Magnetic moments of AuFeHf2F11 (C2/m)

The starting structure is that of AgPdZr2F11 (C2/m), with Pd replaced by Fe, Ag replaced by Au, and Zr replaced by Hf.

VASP relaxed the atoms and the lattice in PBE+U, with PBE PAW potentials (F, Fe_pv, Hf_pv, Au), a 520 eV cutoff, Gaussian smearing of 0.05 eV, U = 5.3 eV on Fe d and 4×4×3 k-points along the computed cell's own vectors. r2SCAN was run once at that geometry, with no U, from the same starting spins. The spins are collinear and spin–orbit coupling is left out, so no moment has an orbital part. An atom's moment is the part within a sphere round it, so the atoms' moments needn't add up to the cell's. In a test, such moments on V to Ni lay typically 0.2 to 0.4 μB from measured ordered moments.

Computing times, on virtual CPUs of a shared server
Method | k-points | Work | Runs | Total CPU time
PBE+U (VASP) | 4×4×3 | 1 cell of 15 atoms, relaxed | 4 | 1.8 h
r2SCAN (VASP) | 4×4×3 | 1 cell of 15 atoms, fixed geometry | 1 | 1.8 h
A total includes any relaxation, mostly from another method's geometry, and further runs for band edges, spin states, other properties or references, whose cells and meshes can differ.

The PBE+U formation energy is against the pure elements, each relaxed by the same method but with no U on Fe. It includes the fitted corrections of Wang et al. (2021) that the Materials Project uses: −0.462 eV for each F and −2.256 eV for each Fe. In a test on known compounds, such values lay typically 0.05 eV per atom from measured enthalpies, and over 0.18 in one case of ten. It doesn't show whether the crystal is stable against other compounds.

The crystal is monoclinic, C2/m (No. 12), with a = 9.465 Å, b = 7.001 Å, c = 7.813 Å, β = 116.0°. These and the sites are of the conventional cell, and the computed one has 15 atoms.

Element | Site | Position | Spin moment in PBE+U (μB) | Spin moment in r2SCAN (μB)
F | 8j | 0.0221, 0.2184, 0.3223 | 0.02 | 0.02
F | 2d | 0, 1/2, 1/2 | 0.00 | 0.00
F | 4g | 0, 0.3368, 0 | 0.00 | 0.00
F | 4i | 0.2504, 0, 0.6527 | 0.01 | 0.02
F | 4i | 0.2846, 0, 0.1129 | 0.00 | 0.00
Fe | 2c | 0, 0, 1/2 | 3.80 | 3.74
Hf | 4i | 0.5137, 0, 0.2430 | 0.01 | 0.01
Au | 2a | 0, 0, 0 | 0.00 | 0.00

Net spin moment of the 15-atom cell: PBE+U gives 4.00 μB, r2SCAN gives 4.00 μB
Formation energy: PBE+U gives −3.356 eV/atom
Volume: PBE+U gives 15.51 Å³ per atom

In PBE+U the state given has parallel spins, and a gap at the computed k-points. Its spins started with sizes of 5 μB on Fe. The crystal was relaxed from a start with parallel spins. No other order was tried, so the true one is left open. The relaxation kept the symmetry of the atoms and their starting spins. Any distortions of under 0.02 Å were then averaged out.